Relaxed structures from a DFT study of Ca on Si's site in GeSi (F-43m)

They can include metastable forms and reference structures, such as a clean host or a free molecule. Learned potentials proposed many of the starting structures, and made any amorphous part.

A periodic cell (CaGe27Si26, charge -2), relaxed in r2SCAN:
54
Lattice="-8.3202 0 8.3202 0 8.3202 8.3202 -8.3202 8.3202 0" pbc="T T T"
Ge -0.847 3.612 3.628
Si -4.132 4.141 4.147
Si -6.861 6.906 4.099
Si -9.724 9.612 4.163
Ge -5.55 5.506 5.508
Ge -8.28 8.239 5.513
Ge -11.122 11.006 5.566
Si -6.835 4.089 6.924
Si -9.685 6.885 6.915
Si -4.125 6.882 6.895
Si -6.921 9.67 6.9
Si -9.693 12.455 6.889
Si -12.513 9.683 6.964
Ge -8.258 5.487 8.265
Ge -11.094 8.269 8.295
Ge -5.516 8.276 8.285
Ge -8.311 11.057 8.29
Ge -11.055 13.819 8.309
Ge -13.896 10.967 8.377
Ge -16.497 8.344 8.454
Si -9.742 4.209 9.646
Si -12.453 12.418 9.62
Si -9.657 15.211 9.633
Si -6.908 6.898 9.685
Si -12.544 6.978 9.703
Si -9.7 9.668 9.68
Si -4.131 9.668 9.694
Si -6.918 12.446 9.689
Ca -15.853 10.407 10.248
Ge -14.018 8.379 10.928
Ge -11.148 5.602 11.042
Ge -13.802 13.813 11.031
Ge -11.067 16.549 11.047
Ge -8.298 8.291 11.077
Ge -11.109 11.032 11.075
Ge -5.523 11.055 11.085
Ge -8.31 13.825 11.085
Si -12.513 9.581 12.4
Si -9.7 6.927 12.472
Si -6.905 9.668 12.481
Si -9.672 12.392 12.458
Si -15.186 12.519 12.498
Si -12.456 15.201 12.463
Ge -11.084 8.323 13.847
Ge -13.832 11.027 13.817
Ge -11.059 13.794 13.84
Ge -8.294 11.029 13.898
Ge -16.588 13.909 13.903
Ge -13.84 16.586 13.871
Si -12.462 12.428 15.238
Si -9.634 9.573 15.285
Si -15.251 15.287 15.303
Ge -11.043 11.024 16.608
Ge -13.845 13.831 16.617

A periodic cell (CaGe27Si26), relaxed in r2SCAN:
54
Lattice="-8.3202 0 8.3202 0 8.3202 8.3202 -8.3202 8.3202 0" pbc="T T T"
Ge -0.478 2.999 3.255
Si -4.184 4.174 4.133
Si -6.908 6.992 4.061
Si -9.794 9.519 4.248
Ge -2.772 2.815 5.549
Ge -5.56 5.62 5.473
Ge -5.532 11.011 5.54
Ge -8.292 8.224 5.586
Si -6.895 4.149 6.822
Si -12.387 9.516 6.849
Si -9.688 6.818 6.95
Si -4.137 6.929 6.907
Si -6.938 9.669 6.945
Si -9.677 12.496 6.96
Ge -5.056 3.006 7.831
Ge -5.543 8.267 8.317
Ge -2.764 11.012 8.306
Ge -8.31 11.066 8.328
Ge -11.016 13.948 8.33
Ge -5.539 13.851 8.314
Ge -8.283 5.43 8.352
Ge -11.048 8.221 8.351
Ge -16.44 8.486 8.518
Si -9.811 4.148 9.739
Si -6.931 6.884 9.707
Si -12.573 6.988 9.732
Si -9.691 9.669 9.702
Si -4.169 9.669 9.712
Ca -15.245 10.836 9.706
Si -12.365 12.472 9.668
Si -6.931 12.476 9.706
Si -9.606 15.315 9.683
Ge -14.062 8.477 10.892
Ge -11.161 5.617 11.08
Ge -8.319 8.267 11.097
Ge -11.095 11.013 11.106
Ge -5.552 11.065 11.085
Ge -13.901 13.746 11.057
Ge -8.323 13.851 11.098
Ge -11.134 16.543 11.066
Si -12.541 9.589 12.414
Si -9.728 6.928 12.502
Si -6.923 9.669 12.469
Si -9.688 12.424 12.467
Si -12.497 15.134 12.462
Si -15.292 12.468 12.593
Ge -13.89 16.543 13.828
Ge -11.093 8.356 13.863
Ge -8.329 11.011 13.872
Ge -11.092 13.771 13.867
Ge -16.626 13.944 13.941
Si -9.643 9.589 15.314
Si -12.492 12.422 15.267
Si -15.275 15.313 15.352

A periodic cell (CaGe27Si26, charge +2), relaxed in r2SCAN:
54
Lattice="-8.3202 0 8.3202 0 8.3202 8.3202 -8.3202 8.3202 0" pbc="T T T"
Ge -2.842 5.632 2.798
Ge -0.517 3.071 3.29
Si -4.19 4.175 4.13
Si -6.962 6.965 4.088
Si -9.805 9.536 4.275
Ge -5.524 5.629 5.478
Ge -2.761 2.869 5.553
Ge -0.009 5.624 5.627
Ge -8.291 8.248 5.613
Ge -5.536 11.011 5.559
Si -6.911 4.173 6.832
Si -12.36 9.54 6.834
Si -4.138 6.944 6.929
Si -9.689 6.828 6.952
Si -6.934 9.677 6.964
Si -9.655 12.491 6.984
Ge -5.035 3.07 7.803
Ge -2.694 5.621 8.308
Ge -5.536 8.284 8.33
Ge -2.766 11.018 8.327
Ge -8.295 11.068 8.345
Ge -5.516 13.802 8.312
Ge -8.272 5.472 8.368
Ge -11.027 8.249 8.351
Ge -16.446 8.362 8.508
Si -9.807 4.173 9.729
Si -6.924 6.913 9.716
Si -12.553 6.969 9.679
Si -9.675 9.677 9.708
Si -4.167 9.679 9.723
Ca -15.222 10.929 9.742
Si -12.368 12.473 9.698
Si -6.923 12.469 9.717
Si -9.621 15.279 9.758
Ge -14.071 8.378 10.895
Ge -8.307 8.285 11.105
Ge -11.081 11.01 11.105
Ge -5.549 11.066 11.088
Ge -13.904 13.78 11.058
Ge -8.329 13.802 11.122
Ge -11.145 16.564 11.081
Si -12.556 9.619 12.405
Si -9.709 6.945 12.502
Si -6.913 9.68 12.473
Si -9.705 12.414 12.495
Si -12.485 15.141 12.474
Si -15.266 12.474 12.595
Ge -13.874 16.566 13.816
Ge -11.084 8.348 13.876
Ge -8.312 11.018 13.873
Ge -11.086 13.785 13.874
Si -9.62 9.627 15.34
Si -12.465 12.414 15.255
Si -15.2 15.278 15.337

A periodic cell (CaGe27Si26, charge -1, atomic moments summing to 0.5 μB), relaxed in r2SCAN:
54
Lattice="-8.3202 0 8.3202 0 8.3202 8.3202 -8.3202 8.3202 0" pbc="T T T"
Ge -0.762 3.427 3.538
Si -4.163 4.153 4.137
Si -6.881 6.914 4.098
Si -9.687 9.529 4.131
Ge -5.558 5.529 5.516
Ge -8.276 8.212 5.549
Ge -5.532 11.021 5.529
Ge -11.03 11.069 5.474
Si -12.392 9.627 6.841
Si -6.88 4.094 6.896
Si -9.696 6.852 6.93
Si -4.144 6.891 6.912
Si -6.939 9.666 6.925
Si -9.686 12.472 6.924
Ge -13.677 11.042 8.139
Ge -8.279 5.463 8.308
Ge -11.085 8.252 8.309
Ge -5.538 8.27 8.304
Ge -2.758 11.019 8.303
Ge -8.32 11.057 8.315
Ge -11.066 13.845 8.319
Ge -5.547 13.848 8.317
Ge -16.499 8.417 8.521
Si -9.815 4.211 9.685
Si -6.929 6.892 9.7
Si -12.587 7.013 9.715
Si -9.709 9.663 9.694
Si -4.157 9.663 9.708
Si -12.439 12.417 9.658
Si -6.933 12.454 9.702
Si -9.653 15.224 9.654
Ca -15.605 10.676 10.03
Ge -14.073 8.431 10.936
Ge -13.852 13.789 11.048
Ge -11.102 16.527 11.042
Ge -11.192 5.636 11.057
Ge -8.321 8.275 11.091
Ge -11.116 11.011 11.102
Ge -5.547 11.055 11.089
Ge -8.326 13.823 11.101
Si -12.54 9.577 12.424
Si -9.725 6.919 12.494
Si -6.922 9.66 12.48
Si -9.691 12.392 12.47
Si -12.476 15.17 12.467
Si -15.233 12.531 12.578
Ge -11.098 8.325 13.865
Ge -8.324 11.009 13.892
Ge -11.082 13.778 13.855
Ge -13.856 16.572 13.856
Ge -16.604 13.955 13.956
Si -9.654 9.575 15.311
Si -12.49 12.434 15.261
Si -15.264 15.332 15.353

A periodic cell (CaGe27Si26, charge +1, atomic moments summing to 0.5 μB), relaxed in r2SCAN:
54
Lattice="-8.3202 0 8.3202 0 8.3202 8.3202 -8.3202 8.3202 0" pbc="T T T"
Ge -2.846 5.622 2.776
Ge -0.509 3.035 3.278
Si -4.193 4.17 4.125
Si -6.939 6.979 4.07
Si -9.809 9.517 4.263
Ge -2.771 2.844 5.548
Ge -5.544 5.623 5.468
Ge -5.535 11.007 5.548
Ge -0.001 5.62 5.622
Ge -8.295 8.232 5.6
Si -6.908 4.158 6.818
Si -12.373 9.516 6.834
Si -9.689 6.813 6.949
Si -4.141 6.93 6.914
Si -6.938 9.67 6.952
Si -9.666 12.488 6.971
Ge -5.037 3.041 7.803
Ge -2.694 5.622 8.314
Ge -11.035 8.231 8.347
Ge -5.542 8.271 8.318
Ge -2.772 11.01 8.312
Ge -8.303 11.063 8.334
Ge -5.531 13.824 8.309
Ge -8.277 5.444 8.36
Ge -16.44 8.431 8.513
Si -9.816 4.157 9.727
Si -6.93 6.896 9.707
Si -12.566 6.977 9.699
Si -9.684 9.671 9.702
Si -4.175 9.671 9.713
Ca -15.245 10.889 9.709
Si -12.365 12.47 9.681
Si -6.93 12.471 9.707
Si -9.617 15.297 9.718
Ge -14.07 8.437 10.888
Ge -13.909 13.755 11.049
Ge -8.316 8.272 11.096
Ge -11.088 11.008 11.103
Ge -5.556 11.063 11.081
Ge -8.329 13.825 11.106
Ge -11.149 16.549 11.07
Si -12.547 9.601 12.409
Si -9.72 6.931 12.497
Si -6.921 9.671 12.464
Si -9.7 12.418 12.479
Si -12.497 15.127 12.46
Si -15.278 12.467 12.593
Ge -13.884 16.55 13.811
Ge -11.091 8.344 13.865
Ge -8.323 11.011 13.866
Ge -11.093 13.776 13.866
Si -9.637 9.603 15.32
Si -12.481 12.416 15.257
Si -15.238 15.294 15.338

A periodic cell (CaGe27Si26, charge +2), relaxed in r2SCAN:
54
Lattice="-8.3202 0 8.3202 0 8.3202 8.3202 -8.3202 8.3202 0" pbc="T T T"
Ge -5.479 5.477 0.038
Ge -8.252 5.472 2.812
Ge -2.824 5.588 2.767
Ge -11.061 8.3 2.795
Ge -0.201 3.028 3.15
Si -4.141 4.136 4.145
Si -6.895 6.996 4.069
Si -9.679 9.624 4.235
Ge -5.522 5.594 5.455
Ge -11.037 5.498 5.577
Ge -13.821 8.302 5.555
Ge -8.256 8.261 5.587
Ge -5.488 11.028 5.58
Ge -11.057 11.116 5.552
Ge -8.326 13.859 5.569
Si -6.874 4.183 6.874
Si -4.141 6.907 6.909
Si -12.379 9.629 6.935
Si -9.654 6.874 6.96
Si -6.891 9.669 6.958
Si -9.64 12.429 6.969
Ge -0.33 7.857 7.977
Ge -5.117 3.071 8.066
Ge -5.504 8.272 8.327
Ge -8.265 11.042 8.344
Ge -2.735 11.023 8.344
Ge -11.046 13.857 8.277
Ge -8.256 5.502 8.357
Ge -11.028 8.263 8.359
Ca -7.52 1.92 9.034
Si -9.723 4.167 9.734
Si -6.879 6.901 9.727
Si -12.538 6.993 9.72
Si -9.652 9.67 9.718
Si -4.127 9.652 9.72
Si -6.889 12.428 9.72
Si -12.372 12.493 9.803
Si -9.684 15.168 9.801
Ge -14.093 8.498 10.84
Ge -8.279 8.275 11.102
Ge -11.028 11.027 11.122
Ge -5.505 11.041 11.098
Ge -13.814 13.873 11.127
Si -12.58 9.657 12.348
Si -9.691 6.904 12.466
Si -6.885 9.656 12.479
Si -9.663 12.433 12.516
Si -12.411 15.226 12.525
Si -15.14 12.486 12.561
Ge -11.179 8.29 13.744
Ge -8.264 11.019 13.878
Si -9.774 9.621 15.16
Si -12.419 12.433 15.268
Si -15.141 15.175 15.257

A periodic cell (CaGe27Si26, charge +2), relaxed in r2SCAN:
54
Lattice="-8.3202 0 8.3202 0 8.3202 8.3202 -8.3202 8.3202 0" pbc="T T T"
Ge -5.498 5.484 0.032
Ge -5.527 2.739 2.788
Ge -8.285 5.483 2.82
Ge -2.858 5.638 2.782
Ge -0.35 3.083 3.241
Si -4.169 4.17 4.147
Si -6.925 7.017 4.062
Si -9.736 9.597 4.248
Ge -5.537 5.638 5.455
Ge -2.761 2.823 5.553
Ge -11.06 5.493 5.578
Ge -0.025 5.552 5.578
Ge -8.276 8.268 5.6
Ge -5.506 11.026 5.583
Si -6.887 4.205 6.85
Si -4.149 6.929 6.925
Si -12.387 9.601 6.902
Si -9.674 6.869 6.966
Si -6.912 9.68 6.966
Si -9.658 12.445 6.977
Ge -5.07 3.098 7.959
Ge -8.441 16.364 8.202
Ge -2.743 5.547 8.287
Ge -5.523 8.286 8.338
Ge -8.266 5.502 8.371
Ge -11.039 8.27 8.364
Ge -2.748 11.025 8.351
Ge -8.283 11.056 8.353
Ca -7.425 2.218 9.199
Si -9.783 4.201 9.749
Si -6.901 6.915 9.735
Si -12.574 7.017 9.712
Si -9.668 9.68 9.724
Si -4.148 9.669 9.734
Si -6.908 12.448 9.729
Si -12.395 12.475 9.787
Si -9.693 15.179 9.785
Ge -14.111 8.512 10.848
Ge -8.297 8.287 11.113
Ge -11.052 11.023 11.132
Ge -13.852 13.849 11.109
Ge -11.1 16.596 11.105
Si -12.576 9.643 12.38
Si -9.708 6.93 12.489
Si -6.901 9.67 12.488
Si -9.682 12.432 12.521
Si -12.446 15.202 12.516
Si -15.177 12.476 12.565
Ge -11.146 8.321 13.81
Ge -8.284 11.025 13.888
Ge -13.853 16.599 13.862
Si -9.712 9.621 15.245
Si -12.438 12.433 15.276
Si -15.177 15.184 15.27

A periodic cell (CaGe64Si63), relaxed in r2SCAN:
128
Lattice="-11.0936 0 11.0936 0 11.0936 11.0936 -11.0936 11.0936 0" pbc="T T T"
Ge -5.554 5.551 0
Ge -8.324 5.558 2.769
Ge -11.088 8.352 2.77
Ge -0.471 3.065 3.247
Si -9.662 9.764 4.096
Si -4.168 4.167 4.153
Si -6.938 6.948 4.156
Si -12.568 12.34 4.25
Ge -11.093 5.552 5.539
Ge -5.551 5.556 5.543
Ge -8.326 8.362 5.508
Ge -8.301 13.825 5.549
Ge -2.793 2.784 5.569
Ge -11.06 11.039 5.577
Si -6.941 4.167 6.924
Si -4.16 6.939 6.933
Si -9.713 6.982 6.888
Si -6.929 9.715 6.921
Si -15.254 12.468 6.933
Si -9.712 12.478 6.944
Si -12.472 15.263 6.942
Si -12.484 9.682 6.951
Ge -5.527 2.783 8.301
Ge -8.318 5.616 8.263
Ge -2.768 5.556 8.325
Ge -11.093 8.298 8.337
Ge -5.542 8.336 8.317
Ge -13.863 11.086 8.324
Ge -8.316 11.087 8.32
Ge -11.093 13.868 8.328
Ge -5.547 13.864 8.322
Ge -8.321 16.645 8.328
Si -9.686 4.183 9.617
Si -17.937 12.339 9.62
Si -12.473 6.888 9.714
Si -6.93 6.952 9.703
Si -15.235 9.682 9.704
Si -9.708 9.706 9.706
Si -4.148 9.718 9.704
Si -12.479 12.48 9.708
Si -6.934 12.478 9.708
Si -15.246 15.262 9.714
Si -9.708 15.26 9.714
Si -12.474 18.041 9.712
Ge -7.841 3.071 10.618
Ge -11.068 5.501 11.118
Ge -5.489 5.62 11.091
Ge -13.848 8.299 11.094
Ge -8.323 8.321 11.095
Ge -19.418 8.351 11.098
Ge -2.729 8.367 11.098
Ge -16.61 11.038 11.128
Ge -11.091 11.089 11.095
Ge -5.547 11.087 11.094
Ge -2.772 13.825 11.078
Ge -13.859 13.868 11.094
Ge -8.319 13.865 11.094
Ge -11.088 16.651 11.098
Ge -22.049 11.248 11.23
Si -12.412 20.859 12.437
Si -12.568 4.182 12.499
Si -9.707 6.929 12.48
Si -15.298 6.981 12.474
Si -12.48 9.707 12.479
Si -6.934 9.705 12.483
Si -18.091 9.763 12.525
Si -15.242 12.478 12.475
Si -9.707 12.484 12.479
Si -4.169 12.477 12.487
Ca -20.794 13.517 12.48
Si -17.935 15.277 12.463
Si -12.473 15.261 12.479
Si -6.939 15.262 12.482
Si -9.707 18.049 12.48
Si -15.205 18.079 12.485
Ge -19.549 11.242 13.731
Ge -8.346 5.5 13.842
Ge -2.801 11.038 13.836
Ge -13.922 5.616 13.87
Ge -11.091 8.321 13.864
Ge -16.678 8.362 13.861
Ge -13.867 11.087 13.87
Ge -8.323 11.09 13.864
Ge -16.637 13.825 13.886
Ge -11.093 13.865 13.868
Ge -5.555 13.867 13.865
Ge -13.86 16.645 13.866
Ge -16.658 19.391 13.866
Si -18.062 12.405 15.218
Si -15.25 15.248 15.243
Si -9.705 15.261 15.247
Si -18.035 17.981 15.245
Si -12.468 18.039 15.241
Si -12.484 6.952 15.257
Si -15.266 9.715 15.258
Si -9.704 9.704 15.252
Si -12.478 12.478 15.253
Si -6.935 12.478 15.251
Si -20.82 15.275 15.346
Si -15.273 20.775 15.256
Ge -13.87 8.337 16.645
Ge -16.639 11.117 16.641
Ge -11.092 11.087 16.639
Ge -5.55 11.086 16.637
Ge -13.864 13.864 16.641
Ge -8.321 13.866 16.631
Ge -16.638 16.616 16.642
Ge -19.414 19.391 16.624
Ge -13.867 19.399 16.639
Ge -11.095 5.619 16.697
Si -12.483 9.719 18.038
Si -15.254 12.481 18.027
Si -9.699 12.477 18.017
Si -18.038 15.249 18.03
Si -12.466 15.248 18.025
Si -15.253 18.015 18.027
Si -18.024 20.775 18.009
Si -20.795 18.078 18.075
Ge -8.351 11.039 19.386
Ge -13.869 11.118 19.411
Ge -11.109 13.824 19.414
Ge -13.869 16.615 19.412
Ge -16.641 19.398 19.414
Ge -11.089 8.366 19.455
Si -12.445 12.405 20.835
Si -15.255 15.248 20.813
Si -18.04 18.04 20.812
Si -20.844 20.858 20.867

A periodic cell (CaGe64Si63, charge +2), relaxed in r2SCAN:
128
Lattice="-11.0936 0 11.0936 0 11.0936 11.0936 -11.0936 11.0936 0" pbc="T T T"
Ge -2.838 5.623 2.804
Ge -11.096 8.325 2.784
Ge -0.497 3.11 3.259
Si -6.95 6.958 4.145
Si -9.697 9.748 4.117
Si -4.189 4.174 4.157
Si -12.59 12.376 4.274
Ge -5.558 5.58 5.535
Ge -8.322 8.359 5.523
Ge -2.828 2.82 5.6
Ge -0.038 5.617 5.604
Ge -11.069 11.062 5.587
Ge -8.312 13.839 5.56
Si -6.937 4.175 6.904
Si -9.726 6.975 6.889
Si -4.162 6.952 6.933
Si -12.486 9.687 6.948
Si -6.936 9.733 6.918
Si -15.255 12.449 6.931
Si -9.714 12.487 6.953
Si -12.48 15.267 6.964
Ge -5.494 2.819 8.264
Ge -8.291 5.623 8.254
Ge -2.764 5.585 8.33
Ge -11.09 8.308 8.335
Ge -5.537 8.358 8.308
Ge -13.862 11.085 8.327
Ge -8.317 11.096 8.326
Ge -11.091 13.874 8.337
Ge -5.55 13.867 8.322
Ge -8.321 16.639 8.326
Si -9.703 4.205 9.622
Si -17.914 12.377 9.596
Si -12.48 6.909 9.708
Si -6.928 6.972 9.696
Si -15.241 9.687 9.703
Si -9.714 9.717 9.706
Si -4.145 9.734 9.71
Si -12.481 12.485 9.706
Si -6.938 12.49 9.71
Si -15.224 15.267 9.707
Si -9.706 15.265 9.716
Si -12.462 18.052 9.725
Ge -7.839 3.109 10.596
Ge -11.068 5.541 11.119
Ge -5.493 5.614 11.054
Ge -19.405 8.325 11.091
Ge -13.853 8.308 11.098
Ge -8.319 8.339 11.089
Ge -2.752 8.358 11.094
Ge -16.602 11.063 11.118
Ge -11.093 11.1 11.094
Ge -5.554 11.097 11.09
Ge -2.79 13.847 11.086
Ge -13.852 13.874 11.095
Ge -8.323 13.87 11.097
Ge -5.556 16.64 11.09
Ge -11.086 16.651 11.102
Ge -22.104 11.135 11.174
Si -12.563 4.203 12.485
Si -15.299 6.976 12.462
Si -9.709 6.963 12.478
Si -18.072 9.748 12.489
Si -12.482 9.717 12.474
Si -6.935 9.717 12.483
Si -15.235 12.487 12.473
Si -9.707 12.487 12.48
Si -4.18 12.489 12.485
Ca -20.796 13.506 12.487
Si -17.951 15.282 12.474
Si -12.471 15.264 12.48
Si -6.945 15.267 12.478
Si -9.708 18.049 12.48
Si -15.219 18.063 12.496
Si -12.439 20.836 12.488
Ge -8.354 5.532 13.835
Ge -2.816 11.067 13.847
Ge -19.531 11.16 13.752
Ge -11.099 8.339 13.869
Ge -5.568 8.306 13.861
Ge -16.666 8.36 13.867
Ge -13.862 11.096 13.87
Ge -8.322 11.099 13.866
Ge -16.629 13.838 13.876
Ge -11.091 13.87 13.864
Ge -5.565 13.876 13.862
Ge -13.861 16.639 13.866
Ge -8.328 16.652 13.86
Si -18.08 12.443 15.202
Si -12.478 12.491 15.249
Si -15.253 15.256 15.249
Si -9.709 15.266 15.243
Si -18.034 17.997 15.247
Si -12.491 6.972 15.261
Si -15.27 9.734 15.252
Si -9.704 9.716 15.252
Si -6.936 12.487 15.251
Si -20.809 15.284 15.333
Si -12.484 18.032 15.253
Si -15.273 20.779 15.256
Ge -8.326 8.306 16.62
Ge -16.648 11.127 16.634
Ge -11.097 11.097 16.633
Ge -5.557 11.086 16.63
Ge -13.866 13.868 16.637
Ge -8.326 13.876 16.623
Ge -16.641 16.628 16.64
Ge -11.098 16.64 16.631
Ge -13.871 19.407 16.64
Ge -13.88 8.359 16.651
Si -12.478 9.734 18.042
Si -15.255 12.495 18.025
Si -9.703 12.488 18.007
Si -18.031 15.257 18.028
Si -12.481 15.259 18.022
Si -15.257 18.025 18.025
Si -18.025 20.779 18.008
Si -20.784 18.065 18.064
Ge -11.094 8.358 19.435
Ge -13.862 11.126 19.418
Ge -8.341 11.067 19.37
Ge -11.102 13.848 19.396
Ge -13.872 16.63 19.411
Ge -16.642 19.407 19.411
Si -12.436 12.457 20.845
Si -15.259 15.258 20.801
Si -18.028 18.032 20.798
Si -20.794 20.835 20.84

A periodic cell (CaGe64Si63, charge +1, atomic moments summing to 0.5 μB), relaxed in r2SCAN:
128
Lattice="-11.0936 0 11.0936 0 11.0936 11.0936 -11.0936 11.0936 0" pbc="T T T"
Ge -5.555 5.556 0.001
Ge -8.326 5.572 2.768
Ge -2.83 5.624 2.793
Ge -11.09 8.351 2.776
Ge -0.487 3.099 3.256
Si -9.676 9.768 4.104
Si -4.18 4.176 4.157
Si -6.942 6.966 4.151
Si -12.58 12.364 4.262
Ge -11.093 5.556 5.538
Ge -5.554 5.578 5.539
Ge -8.326 8.372 5.516
Ge -2.81 2.807 5.586
Ge -0.021 5.622 5.603
Ge -11.063 11.061 5.582
Ge -8.301 13.839 5.555
Si -6.936 4.177 6.914
Si -9.718 6.985 6.891
Si -4.161 6.956 6.932
Si -12.484 9.693 6.948
Si -6.932 9.731 6.921
Si -15.255 12.462 6.933
Si -9.713 12.493 6.948
Si -12.478 15.272 6.956
Ge -5.508 2.807 8.283
Ge -8.302 5.625 8.261
Ge -2.766 5.583 8.328
Ge -11.092 8.311 8.336
Ge -5.541 8.354 8.314
Ge -13.861 11.094 8.326
Ge -8.318 11.1 8.321
Ge -11.092 13.879 8.334
Si -9.697 4.198 9.618
Si -17.925 12.363 9.608
Si -12.476 6.903 9.71
Si -6.931 6.971 9.703
Si -15.238 9.692 9.704
Si -9.71 9.718 9.704
Si -4.147 9.732 9.706
Si -12.479 12.489 9.709
Si -6.936 12.49 9.709
Si -15.232 15.271 9.709
Si -9.708 15.271 9.716
Si -12.468 18.059 9.719
Ge -7.837 3.099 10.605
Ge -11.065 5.528 11.121
Ge -5.492 5.622 11.073
Ge -13.851 8.309 11.096
Ge -8.322 8.34 11.095
Ge -19.412 8.351 11.096
Ge -2.739 8.375 11.098
Ge -16.604 11.06 11.125
Ge -11.093 11.097 11.095
Ge -5.547 11.101 11.092
Ge -2.782 13.843 11.076
Ge -13.854 13.879 11.096
Ge -8.322 13.874 11.095
Ge -11.088 16.662 11.099
Ge -22.076 11.212 11.203
Si -12.567 4.197 12.488
Si -15.296 6.984 12.47
Si -9.707 6.953 12.479
Si -12.482 9.717 12.479
Si -6.932 9.72 12.482
Si -18.084 9.769 12.51
Si -15.239 12.493 12.475
Si -9.708 12.49 12.479
Si -4.174 12.494 12.486
Ca -20.799 13.516 12.48
Si -17.942 15.284 12.472
Si -12.472 15.272 12.479
Si -6.945 15.272 12.481
Si -15.212 18.078 12.489
Si -9.708 18.06 12.479
Si -12.423 20.86 12.461
Ge -19.54 11.223 13.742
Ge -8.351 5.524 13.838
Ge -2.81 11.062 13.841
Ge -11.091 8.339 13.866
Ge -5.564 8.309 13.862
Ge -16.671 8.372 13.861
Ge -13.865 11.1 13.869
Ge -8.323 11.101 13.864
Ge -16.633 13.839 13.886
Ge -11.093 13.874 13.865
Ge -5.561 13.88 13.864
Ge -13.86 16.651 13.866
Si -18.065 12.428 15.215
Si -15.25 15.261 15.248
Si -9.706 15.271 15.242
Si -18.034 17.997 15.246
Si -12.472 18.043 15.245
Si -12.484 6.971 15.257
Si -15.266 9.731 15.254
Si -9.704 9.72 15.256
Si -12.477 12.49 15.252
Si -6.936 12.49 15.251
Si -20.811 15.285 15.34
Si -15.272 20.783 15.256
Ge -8.323 8.309 16.623
Ge -13.874 8.355 16.646
Ge -16.641 11.126 16.64
Ge -11.095 11.101 16.641
Ge -5.554 11.093 16.632
Ge -13.864 13.872 16.64
Ge -8.323 13.879 16.626
Ge -16.639 16.631 16.64
Ge -13.866 19.409 16.638
Si -12.482 9.732 18.04
Si -15.255 12.493 18.026
Si -9.701 12.494 18.013
Si -18.033 15.262 18.03
Si -12.474 15.262 18.023
Si -15.255 18.03 18.025
Si -18.024 20.785 18.009
Si -20.792 18.078 18.069
Ge -11.088 8.374 19.447
Ge -13.868 11.128 19.412
Ge -8.347 11.062 19.377
Ge -11.11 13.843 19.405
Ge -16.642 13.872 19.415
Ge -13.871 16.631 19.409
Ge -19.414 16.651 19.421
Ge -16.642 19.409 19.415
Si -12.446 12.435 20.835
Si -15.258 15.262 20.806
Si -18.036 18.043 20.809
Si -20.821 20.859 20.856

A periodic cell (CaGe64Si63, charge -2), relaxed in r2SCAN:
128
Lattice="-11.0936 0 11.0936 0 11.0936 11.0936 -11.0936 11.0936 0" pbc="T T T"
Ge -5.547 2.777 2.771
Ge -11.097 8.338 2.773
Ge -0.835 3.602 3.605
Si -9.646 9.705 4.132
Si -4.147 4.159 4.15
Si -6.935 6.937 4.161
Si -12.526 12.422 4.2
Ge -5.543 5.54 5.534
Ge -8.334 8.31 5.548
Ge -11.068 11.055 5.531
Ge -8.324 2.771 5.554
Ge -13.92 13.822 5.588
Si -6.934 4.168 6.932
Si -9.709 6.938 6.93
Si -4.158 6.934 6.925
Si -12.483 9.71 6.929
Si -6.933 9.703 6.92
Si -9.714 12.483 6.918
Si -12.478 15.249 6.909
Si -15.303 12.47 6.978
Ge -11.09 2.768 8.35
Ge -5.571 2.773 8.338
Ge -13.865 5.541 8.322
Ge -2.767 5.54 8.307
Ge -8.331 5.561 8.303
Ge -11.103 8.322 8.317
Ge -5.548 8.325 8.315
Ge -19.418 11.093 8.344
Ge -13.88 11.088 8.322
Ge -8.324 11.095 8.307
Ge -11.098 13.871 8.313
Ge -5.553 13.874 8.321
Si -9.636 4.14 9.703
Si -12.48 6.934 9.708
Si -6.928 6.93 9.696
Si -15.265 9.711 9.71
Si -9.709 9.709 9.701
Si -4.154 9.702 9.702
Si -18.045 12.512 9.721
Si -12.487 12.483 9.698
Si -6.937 12.477 9.705
Si -15.257 15.26 9.7
Si -9.711 15.259 9.701
Si -12.486 18.029 9.701
Ge -11.065 5.538 11.056
Ge -19.417 8.343 11.094
Ge -13.88 8.324 11.089
Ge -8.321 8.316 11.087
Ge -16.668 11.094 11.093
Ge -11.101 11.096 11.089
Ge -5.542 11.093 11.092
Ge -19.445 13.804 11.12
Ge -13.877 13.864 11.091
Ge -8.321 13.873 11.09
Ge -11.094 16.648 11.093
Ge -16.629 16.65 11.098
Ge -13.875 19.4 11.101
Ge -22.129 11.146 11.158
Si -12.536 4.218 12.429
Si -18.027 15.231 12.404
Si -12.46 20.793 12.415
Si -9.709 6.929 12.478
Si -15.319 6.995 12.468
Si -18.073 9.749 12.514
Si -12.485 9.704 12.478
Si -6.934 9.705 12.478
Si -15.273 12.481 12.476
Si -9.708 12.481 12.477
Si -4.152 12.48 12.481
Si -12.486 15.255 12.473
Si -6.934 15.259 12.479
Si -15.257 18.029 12.476
Si -9.71 18.041 12.479
Ca -21.371 13.105 13.023
Ge -13.93 5.61 13.819
Ge -19.488 11.16 13.801
Ge -19.378 16.631 13.832
Ge -13.857 22.148 13.836
Ge -11.1 8.317 13.87
Ge -16.682 8.361 13.862
Ge -13.875 11.097 13.861
Ge -8.319 11.096 13.869
Ge -16.671 13.865 13.859
Ge -11.099 13.868 13.865
Ge -13.874 16.641 13.867
Ge -8.326 16.646 13.864
Ge -16.639 19.415 13.873
Si -18.032 12.417 15.227
Si -15.265 15.241 15.242
Si -18.031 18.026 15.249
Si -12.476 18.027 15.245
Si -12.484 6.921 15.25
Si -15.261 9.71 15.254
Si -9.707 9.703 15.253
Si -12.484 12.478 15.254
Si -6.931 12.484 15.257
Si -20.75 15.308 15.299
Si -9.707 15.253 15.254
Si -15.252 20.804 15.253
Ge -13.861 8.324 16.631
Ge -16.632 11.106 16.646
Ge -11.091 11.095 16.642
Ge -19.384 13.841 16.624
Ge -13.872 13.87 16.642
Ge -16.644 16.635 16.636
Ge -11.099 16.639 16.644
Ge -19.412 19.415 16.649
Ge -13.868 19.408 16.638
Ge -16.647 22.182 16.648
Ge -22.145 16.7 16.692
Si -12.487 9.713 18.03
Si -15.261 12.484 18.029
Si -9.709 12.479 18.042
Si -12.472 15.24 18.037
Si -18.035 15.251 18.024
Si -15.256 18.021 18.027
Si -18.035 20.804 18.033
Si -20.796 18.085 18.084
Ge -11.094 8.36 19.448
Ge -13.88 11.108 19.403
Ge -19.412 16.651 19.415
Ge -16.644 19.41 19.413
Si -12.459 12.414 20.804
Si -15.254 15.249 20.804
Si -18.037 18.032 20.807
Si -20.838 20.836 20.839
Ge -13.856 13.84 22.155
Ge -16.646 16.649 22.181
